ZrScRu6C2 (P4/mmm)

ZrScRu6C2 was built from ZrRu3C (Pm-3m) by making a 1 + 1 superlattice of Zr and Sc (001) planes (on the ordered crystal's own axes).

We optimised the atoms and lattice with plane-wave PBE in VASP, keeping the symmetry. We then ran MS2 (GPAW) on the result. For comparison we relaxed it with the machine-learned potential SevenNet-0.

Computing times, on virtual CPUs of a shared server
Method | k-points | One run
PBE (VASP) | 8×8×4 | not given
MS2 (GPAW) | 8×8×4 | 4.4 min on 8 CPUs
SevenNet-0 | n/a | under 1 s on 1 CPU
One run is the wall time to compute the 10-atom cell from scratch, at fixed geometry with those k-points, plus any analysis of its bands, orbitals and charges, which differs between methods.

The density of states is a broadened average over interpolated bands, and can be 20% or more from the value at the Fermi level itself. The formation energy's elemental references include diamond-cubic C.

The crystal is tetragonal (P4/mmm). Its primitive cell in fractional coordinates:
a, b, c = 4.082, 4.082, 8.168 Å; α, β, γ = 90°, 90°, 90°
C 0.5 0.5 0.2479
C 0.5 0.5 0.7521
Sc 0 0 0
Zr 0 0 0.5
Ru 0.5 0.5 0
Ru 0.5 0.5 0.5
Ru 0.5 0 0.2525
Ru 0.5 0 0.7475
Ru 0 0.5 0.2525
Ru 0 0.5 0.7475

At 0 K, PBE finds no imaginary vibration at the zone centre, though SevenNet-0 finds it unstable, with imaginary vibration at the zone centre (down to 119i cm⁻¹).

Property | Method and value
Formation energy (eV/atom) | PBE gives −0.345, SevenNet-0 gives −0.343
Volume per atom (Å³) | PBE gives 13.61, SevenNet-0 gives 13.72
Bulk modulus (GPa) | PBE gives 250
Density of states within 0.4 eV of E_F (states/eV per atom) | PBE gives 0.44, MS2 gives 0.36
Shear modulus (GPa) | PBE gives 155
Debye temperature from elasticity (K) | PBE gives 563

It has no band gap in PBE, and the states at the Fermi level are mainly Ru d.